Tetragonal Sr2SbBr from first principles

The starting structure is a calculated one from the Alexandria database (agm003189780).

We optimised the atoms and lattice with plane-wave r2SCAN in VASP, keeping the symmetry. We then ran the hybrid HSE06 (VASP) on the result. For comparison we relaxed it with PBEsol (VASP) and the machine-learned potential MACE-MPA-0.

Computing times, on virtual CPUs of a shared Intel Xeon server
Method | k-points | One run
r2SCAN (VASP) | 8×8×6 | not given
r2SCAN (GPAW) | 8×8×6 | 2.1 min on 8 CPUs
PBEsol (VASP) | 8×8×6 | not given
r2SCAN+rVV10 (VASP) | 8×8×6 | not given
HSE06 (VASP) | 8×8×6 | not given
revM11 (VASP) | 5×5×3 | not given
MACE-MPA-0 | n/a | under 1 s on 1 CPU
One run is the wall time to compute the 4-atom cell from scratch, at fixed geometry with those k-points, plus any analysis of its bands, orbitals and charges, which differs between methods. HSE06 (VASP) takes its exact exchange from every second k-point along each axis.

Spin-orbit coupling is left out of the properties listed below, though the crystal holds Sb. The formation energy's elemental references include the Br2 molecule.

The crystal is tetragonal (P4/mmm). Its primitive cell in JSON:
{"lattice_angstrom": [[4.7231, 0.0, 0.0], [0.0, 4.7231, 0.0], [0.0, 0.0, 6.4646]], "species": ["Br", "Sr", "Sr", "Sb"], "fractional": [[0.5, 0.5, 0.0], [0.0, 0.0, 0.0], [0.5, 0.5, 0.5], [0.0, 0.0, 0.5]]}

Property | Method and value
Band gap (eV) | r2SCAN gives 0.31, HSE06 gives 0.65, PBEsol gives 0.00
Formation energy (eV/atom) | r2SCAN gives −1.732, PBEsol gives −1.497, MACE-MPA-0 gives −1.500
Volume per atom (Å³) | r2SCAN gives 36.05, PBEsol gives 34.52, MACE-MPA-0 gives 36.27
Bulk modulus (GPa) | PBEsol gives 31, MACE-MPA-0 gives 33
Harmonic-mean electron mass (m_e) | r2SCAN gives 0.183
Harmonic-mean hole mass (m_e) | r2SCAN gives 0.16

In r2SCAN the gap is direct; the valence edge is mainly Sb p; the conduction edge is mainly Sr d. revM11 typically makes a semiconductor's gap 4.3 eV too wide. The hybrid revM11 in the program VASP disagrees on the band gap, giving 4.50 eV.

At 0 K, r2SCAN finds no imaginary vibration at the zone centre.